Mg2CdZnTe4 (Amm2)

The starting structure is that of MgCdTe2 (P-4m2), with 1/2 of the Cd replaced by Zn in one ordered arrangement.

Our DFT code relaxed the cell in r2SCAN, with our DFT code's soft PAW datasets, plane waves to 500 eV, Gaussian smearing of 0.02 eV. That geometry also served for the hybrid HSE06 (VASP).

Computing times, on virtual CPUs of a shared AMD EPYC server
Method | k-points | One run
r2SCAN (our DFT code) | 6×4×4 | 83 s on 1 CPU
r2SCAN+rVV10 (our DFT code) | 6×4×4 | 52 s on 1 CPU
HSE06 (VASP) | 4×2×2 | not given
r2SCANh+SOC (our DFT code) | 4×2×2 | 4 min on 4 CPUs
One run is the wall time to compute the 8-atom cell from scratch, at fixed geometry with those k-points, plus any analysis of its bands, orbitals and charges, which differs between methods.

Spin-orbit coupling is left out of the properties listed below, though the crystal holds Te. For the thermal conductivity, force constants were fitted to randomly displaced supercells, with k-meshes of their own, for the phonons' Boltzmann equation with three-phonon, four-phonon and isotope scattering. The crystal is perfect, ordered and at its 0 K volume, and conduction and scattering by electrons are left out. With r2SCAN or PBEsol, half of about 90 measured crystals came within a fifth and nine in ten within a factor of 2, not counting the softest and most anharmonic, for which no value is given. A random alloy can conduct several times less than an ordered one, and tens of times less if its masses differ widely. A learned potential lacks long-range dipole forces, and is typically 10 to 25% from DFT.

Band gap (eV): r2SCAN gives 1.91, HSE06 gives 2.27
Formation energy (eV/atom): r2SCAN gives −0.796
Volume per atom (Å³): r2SCAN gives 32.81
Mean lattice thermal conductivity at 300 K (W/(m K)): r2SCAN gives 6.29

In r2SCAN the gap is direct; the valence edge is mainly Te p; the conduction edge is mainly Zn s and Te s. The machine-learned potential PET-OMAD-S+D3(BJ) disagrees on the mean lattice thermal conductivity at 300 K, giving 3.76 W/(m K). Local-orbital LDA in the program SIESTA disagrees on the formation energy, giving −0.534 eV/atom.

At 0 K, r2SCAN finds no imaginary vibration at the zone centre.

The crystal is orthorhombic (Amm2). Its primitive cell in extended XYZ format, in Å:
8
Lattice="4.52 0 0 0 4.5321 6.4064 0 -4.5321 6.4064" pbc="T T T"
Mg 2.26 2.248 9.61
Mg 2.26 -2.248 9.61
Zn 0 0 6.409
Cd 0 0 12.796
Te 2.26 0 1.648
Te 0 -2.17 4.838
Te 2.26 0 7.909
Te 0 2.17 4.838